Relaxed structures: MnPtF6

A uniaxial stress strained MnPtF6 along [11-20]. Positive strain is tensile. The atoms and the rest of the lattice relaxed, so that the only stress is the imposed one.

MnPtF6 (R-3), spin-polarized, relaxed in HSE06:
{"group": "R-3", "cell": {"a": 5.315, "c": 13.998}, "sites": [["F", "18f", 0.0166, 0.3955, 0.2467], ["Mn", "3a", 0, 0, 0], ["Pt", "3b", 0, 0, 0.5]]}

MnPtF6 (R-3), spin-polarized, relaxed in PBEsol:
{"group": "R-3", "cell": {"a": 5.277, "c": 13.776}, "sites": [["F", "18f", 0.0024, 0.3959, 0.2501], ["Mn", "3a", 0, 0, 0], ["Pt", "3b", 0, 0, 0.5]]}

MnPtF6 (R-3), spin-polarized, relaxed in HISS:
{"group": "R-3", "cell": {"a": 5.328, "c": 13.983}, "sites": [["F", "18f", 0.0178, 0.4006, 0.2463], ["Mn", "3a", 0, 0, 0], ["Pt", "3b", 0, 0, 0.5]]}

MnPtF6 (R-3), +1% uniaxial strain along [11-20], spin-polarized, relaxed in HSE06:
{"group": "P-1", "cell": {"a": 5.336, "b": 5.337, "c": 5.561, "alpha": 61.65, "beta": 61.68, "gamma": 60.42}, "sites": [["F", "2i", 0.1529, 0.736, 0.7397], ["F", "2i", 0.2633, 0.629, 0.2587], ["F", "2i", 0.3706, 0.1524, 0.7401], ["Mn", "1a", 0, 0, 0], ["Pt", "1h", 0.5, 0.5, 0.5]]}

MnPtF6 (R-3), +1% uniaxial strain along [11-20], spin-polarized, relaxed in PBEsol:
{"group": "P-1", "cell": {"a": 5.3, "b": 5.3, "c": 5.489, "alpha": 61.45, "beta": 61.43, "gamma": 60.38}, "sites": [["F", "2i", 0.15, 0.7472, 0.7497], ["F", "2i", 0.252, 0.6479, 0.2492], ["F", "2i", 0.3522, 0.1498, 0.7502], ["Mn", "1a", 0, 0, 0], ["Pt", "1h", 0.5, 0.5, 0.5]]}

MnPtF6 (R-3), +1% uniaxial strain along [11-20], spin-polarized, relaxed in r2SCAN:
{"group": "P-1", "cell": {"a": 5.137, "b": 5.137, "c": 5.523, "alpha": 62.6, "beta": 62.62, "gamma": 60.42}, "sites": [["F", "2i", 0.1269, 0.741, 0.7444], ["F", "2i", 0.2576, 0.613, 0.2544], ["F", "2i", 0.3869, 0.1263, 0.745], ["Mn", "1a", 0, 0, 0], ["Pt", "1h", 0.5, 0.5, 0.5]]}

MnPtF6 (R-3), +1% uniaxial strain along [11-20], spin-polarized, relaxed in HISS:
{"group": "P-1", "cell": {"a": 5.349, "b": 5.349, "c": 5.566, "alpha": 61.56, "beta": 61.54, "gamma": 60.34}, "sites": [["F", "2i", 0.1577, 0.3673, 0.7387], ["F", "2i", 0.2648, 0.8417, 0.2613], ["F", "2i", 0.3676, 0.7359, 0.7397], ["Mn", "1a", 0, 0, 0], ["Pt", "1h", 0.5, 0.5, 0.5]]}

MnPtF6 (R-3), +2% uniaxial strain along [11-20], spin-polarized, relaxed in HSE06:
{"group": "P-1", "cell": {"a": 5.356, "b": 5.358, "c": 5.538, "alpha": 61.7, "beta": 61.72, "gamma": 60.82}, "sites": [["F", "2i", 0.1571, 0.735, 0.7401], ["F", "2i", 0.2627, 0.6329, 0.258], ["F", "2i", 0.3667, 0.1557, 0.7404], ["Mn", "1a", 0, 0, 0], ["Pt", "1h", 0.5, 0.5, 0.5]]}

MnPtF6 (R-3), +2% uniaxial strain along [11-20], spin-polarized, relaxed in PBEsol:
{"group": "P-1", "cell": {"a": 5.323, "b": 5.324, "c": 5.467, "alpha": 61.49, "beta": 61.46, "gamma": 60.75}, "sites": [["F", "2i", 0.154, 0.747, 0.7493], ["F", "2i", 0.2516, 0.6523, 0.2487], ["F", "2i", 0.3479, 0.1539, 0.7501], ["Mn", "1a", 0, 0, 0], ["Pt", "1h", 0.5, 0.5, 0.5]]}

MnPtF6 (R-3), +2% uniaxial strain along [11-20], spin-polarized, relaxed in r2SCAN:
{"group": "P-1", "cell": {"a": 5.158, "b": 5.158, "c": 5.499, "alpha": 62.64, "beta": 62.67, "gamma": 60.8}, "sites": [["F", "2i", 0.1305, 0.7404, 0.7441], ["F", "2i", 0.2572, 0.6163, 0.2536], ["F", "2i", 0.3833, 0.1295, 0.7451], ["Mn", "1a", 0, 0, 0], ["Pt", "1h", 0.5, 0.5, 0.5]]}

MnPtF6 (R-3), +3% uniaxial strain along [11-20], spin-polarized, relaxed in HSE06:
{"group": "P-1", "cell": {"a": 5.38, "b": 5.381, "c": 5.517, "alpha": 61.8, "beta": 61.72, "gamma": 61.18}, "sites": [["F", "2i", 0.1595, 0.3625, 0.7406], ["F", "2i", 0.2655, 0.8386, 0.2605], ["F", "2i", 0.3641, 0.7367, 0.7431], ["Mn", "1a", 0, 0, 0], ["Pt", "1h", 0.5, 0.5, 0.5]]}

MnPtF6 (R-3), +3% uniaxial strain along [11-20], spin-polarized, relaxed in PBEsol:
{"group": "P-1", "cell": {"a": 5.342, "b": 5.345, "c": 5.443, "alpha": 61.52, "beta": 61.56, "gamma": 61.15}, "sites": [["F", "2i", 0.1575, 0.3438, 0.75], ["F", "2i", 0.2531, 0.8421, 0.2514], ["F", "2i", 0.3437, 0.7485, 0.752], ["Mn", "1a", 0, 0, 0], ["Pt", "1h", 0.5, 0.5, 0.5]]}

MnPtF6 (R-3), +3% uniaxial strain along [11-20], spin-polarized, relaxed in r2SCAN:
{"group": "P-1", "cell": {"a": 5.18, "b": 5.18, "c": 5.475, "alpha": 62.68, "beta": 62.72, "gamma": 61.18}, "sites": [["F", "2i", 0.134, 0.7399, 0.7436], ["F", "2i", 0.2569, 0.6196, 0.2527], ["F", "2i", 0.3798, 0.1327, 0.7452], ["Mn", "1a", 0, 0, 0], ["Pt", "1h", 0.5, 0.5, 0.5]]}

MnPtF6 (R-3), +3% uniaxial strain along [11-20], spin-polarized, relaxed in HISS:
{"group": "P-1", "cell": {"a": 5.394, "b": 5.395, "c": 5.522, "alpha": 61.59, "beta": 61.66, "gamma": 61.08}, "sites": [["F", "2i", 0.167, 0.7337, 0.7386], ["F", "2i", 0.2641, 0.6393, 0.2585], ["F", "2i", 0.3593, 0.165, 0.7392], ["Mn", "1a", 0, 0, 0], ["Pt", "1h", 0.5, 0.5, 0.5]]}

MnPtF6 (R-3), +3% uniaxial strain along [11-20], other dimensions held, spin-polarized, relaxed in HSE06:
{"group": "P-1", "cell": {"a": 5.357, "b": 5.357, "c": 5.586, "alpha": 61.81, "beta": 61.81, "gamma": 61.48}, "sites": [["F", "2i", 0.1563, 0.3646, 0.7391], ["F", "2i", 0.2709, 0.8346, 0.2558], ["F", "2i", 0.3601, 0.7422, 0.7367], ["Mn", "1a", 0, 0, 0], ["Pt", "1h", 0.5, 0.5, 0.5]]}

MnPtF6 (R-3), +3% uniaxial strain along [11-20], other dimensions held, spin-polarized, relaxed in PBEsol:
{"group": "P-1", "cell": {"a": 5.318, "b": 5.318, "c": 5.511, "alpha": 61.63, "beta": 61.63, "gamma": 61.48}, "sites": [["F", "2i", 0.1534, 0.3479, 0.7506], ["F", "2i", 0.2603, 0.8362, 0.2447], ["F", "2i", 0.3391, 0.756, 0.7443], ["Mn", "1a", 0, 0, 0], ["Pt", "1h", 0.5, 0.5, 0.5]]}

MnPtF6 (R-3), +3% uniaxial strain along [11-20], other dimensions held, spin-polarized, relaxed in r2SCAN:
{"group": "P-1", "cell": {"a": 5.157, "b": 5.157, "c": 5.549, "alpha": 62.76, "beta": 62.76, "gamma": 61.48}, "sites": [["F", "2i", 0.1382, 0.7356, 0.7471], ["F", "2i", 0.2528, 0.6237, 0.2574], ["F", "2i", 0.3819, 0.1299, 0.7444], ["Mn", "1a", 0, 0, 0], ["Pt", "1h", 0.5, 0.5, 0.5]]}

MnPtF6 (R-3), +3% uniaxial strain along [11-20], other dimensions held, spin-polarized, relaxed in HISS:
{"group": "P-1", "cell": {"a": 5.363, "b": 5.363, "c": 5.584, "alpha": 61.77, "beta": 61.77, "gamma": 61.48}, "sites": [["F", "2i", 0.1705, 0.7277, 0.7435], ["F", "2i", 0.2584, 0.6427, 0.2649], ["F", "2i", 0.3621, 0.1609, 0.7373], ["Mn", "1a", 0, 0, 0], ["Pt", "1h", 0.5, 0.5, 0.5]]}
